Relaxed structures: Nb3WMo2

One point defect at a time was put into Nb3WMo2: Nb vacancy (next to 4 Nb and 4 W); Nb vacancy (next to 6 Mo and 2 Nb); Nb-on-Mo antisite. The perfect cell has 24 atoms. Its lattice was held, and the atoms relaxed.

Nb3WMo2 (Cmmm), relaxed in PBEsol:
{"group": "Cmmm", "cell": {"a": 4.518, "b": 13.603, "c": 3.192}, "sites": [["Mo", "4j", 0, 0.1648, 0.5], ["Nb", "2c", 0, 0.5, 0.5], ["Nb", "4i", 0, 0.3314, 0], ["W", "2a", 0, 0, 0]]}

A neutral Nb vacancy (next to 4 Nb and 4 W) in Nb3WMo2 (Cmmm), 24-atom cell, relaxed in r2SCAN:
{"group": "C2/m", "cell": {"a": 7.873, "b": 13.733, "c": 7.873, "beta": 109.51}, "sites": [["Mo", "4g", 0, 0.3349, 0], ["Mo", "4h", 0, 0.1641, 0.5], ["Mo", "8j", 0.2494, 0.1628, 0.2497], ["Nb", "2d", 0, 0.5, 0.5], ["Nb", "4i", 0.2491, 0, 0.7508], ["Nb", "8j", 0.1227, 0.1649, 0.8806], ["Nb", "8j", 0.1253, 0.3311, 0.3723], ["W", "4i", 0.1238, 0, 0.3712], ["W", "4i", 0.1295, 0.5, 0.8751]]}

A neutral Nb vacancy (next to 4 Nb and 4 W) in Nb3WMo2 (Cmmm), 24-atom cell, relaxed in PBEsol:
{"group": "C2/m", "cell": {"a": 7.821, "b": 13.603, "c": 7.821, "beta": 109.42}, "sites": [["Mo", "4g", 0, 0.3346, 0], ["Mo", "4h", 0, 0.1645, 0.5], ["Mo", "8j", 0.2495, 0.1636, 0.2495], ["Nb", "2d", 0, 0.5, 0.5], ["Nb", "4i", 0.249, 0, 0.7509], ["Nb", "8j", 0.1228, 0.1648, 0.8801], ["Nb", "8j", 0.1253, 0.3314, 0.3727], ["W", "4i", 0.1238, 0, 0.3714], ["W", "4i", 0.1291, 0.5, 0.8753]]}

A neutral Nb vacancy (next to 6 Mo and 2 Nb) in Nb3WMo2 (Cmmm), 24-atom cell, relaxed in r2SCAN:
23
Lattice="4.5431 0 6.4294 -4.5431 0 6.4294 2.2715 -6.8666 3.2147" pbc="T T T"
W 0 -0.006 3.215
Mo 2.302 -4.633 4.813
Mo -0.008 -2.27 4.822
Nb 2.277 -0.003 4.794
Nb 0 -4.537 6.447
Nb -2.272 -2.302 6.429
Nb 2.272 -2.328 6.429
Mo 2.241 -4.633 8.046
Mo 4.551 -2.27 8.037
Nb -0.007 -6.802 8.089
Mo -2.247 -4.625 8.058
Mo -0.013 -2.258 8.052
Nb 2.266 -0.003 8.065
W 2.29 -6.861 9.638
W 6.796 -6.861 9.65
Nb 4.543 -4.548 9.644
Nb -2.238 -2.344 9.644
Nb 2.238 -2.344 9.644
W 0 0 9.644
Nb 0.007 -6.802 11.199
Mo 2.247 -4.625 11.23
Mo 0.013 -2.258 11.237
Nb 0 -4.537 12.841

A neutral Nb vacancy (next to 6 Mo and 2 Nb) in Nb3WMo2 (Cmmm), 24-atom cell, relaxed in PBEsol:
23
Lattice="4.5181 0 6.3838 -4.5181 0 6.3838 2.259 -6.8017 3.1919" pbc="T T T"
W 0 -0.004 3.192
Mo 2.286 -4.579 4.779
Mo -0.007 -2.253 4.788
Nb 2.264 -0.003 4.762
Nb 0 -4.5 6.4
Nb -2.259 -2.277 6.384
Nb 2.259 -2.304 6.384
Nb -0.007 -6.741 8.028
Mo -2.237 -4.573 7.998
Mo 2.232 -4.579 7.988
Mo 4.526 -2.253 7.98
Mo -0.012 -2.246 7.994
Nb 2.254 -0.003 8.005
W 2.275 -6.798 9.573
W 6.761 -6.798 9.579
Nb 4.518 -4.51 9.576
Nb -2.228 -2.316 9.575
Nb 2.228 -2.316 9.577
W 0 -0.001 9.576
Nb 0.007 -6.741 11.123
Mo 2.237 -4.573 11.153
Mo 0.012 -2.246 11.157
Nb 0 -4.5 12.752

A neutral Nb-on-Mo antisite in Nb3WMo2 (Cmmm), 24-atom cell, relaxed in r2SCAN:
24
Lattice="4.5431 0 6.4294 -4.5431 0 6.4294 2.2715 -6.8666 3.2147" pbc="T T T"
W 2.27 -6.844 3.231
Nb 2.245 -2.324 3.202
Mo 2.272 -4.612 4.822
Mo 0 -2.257 4.822
Nb -2.275 0 4.825
Nb 2.275 0 4.819
W 2.27 -6.862 6.433
Nb 0.002 -4.551 6.425
Nb 4.54 -4.562 6.445
Nb -2.245 -2.324 6.442
Nb 2.245 -2.321 6.442
Mo -2.272 -4.608 8.037
Mo 2.272 -4.616 8.037
Mo 0.001 -2.256 8.033
Mo 4.542 -2.256 8.041
Nb -2.272 0 8.037
W 2.273 -6.862 9.64
Nb 0.003 -4.562 9.628
Nb 4.541 -4.551 9.648
Nb 2.298 -2.321 9.632
Nb 4.543 -6.865 11.251
Mo 2.271 -4.612 11.252
Nb 0 -2.252 11.251
W 2.274 -6.844 12.843

A neutral Nb-on-Mo antisite in Nb3WMo2 (Cmmm), 24-atom cell, relaxed in PBEsol:
24
Lattice="4.5181 0 6.3838 -4.5181 0 6.3838 2.259 -6.8017 3.1919" pbc="T T T"
W 2.258 -6.783 3.206
Nb 2.237 -2.295 3.181
Mo 2.258 -4.562 4.788
Mo 0 -2.244 4.788
W 2.258 -6.798 6.388
Nb 0.002 -4.514 6.381
Nb 4.516 -4.524 6.397
Nb -2.237 -2.295 6.395
Nb 2.237 -2.293 6.394
Nb -0.001 -6.8 7.981
Nb 4.519 -6.8 7.978
Mo -2.259 -4.558 7.98
Mo 2.259 -4.563 7.98
Mo 0.001 -2.242 7.974
Mo 4.517 -2.242 7.985
Nb -2.259 0 7.98
W 2.26 -6.798 9.572
Nb 0.002 -4.524 9.562
Nb 4.516 -4.514 9.579
Nb 2.281 -2.293 9.565
Nb 4.518 -6.801 11.172
Mo 2.26 -4.562 11.172
Nb 0 -2.241 11.172
W 2.261 -6.783 12.754
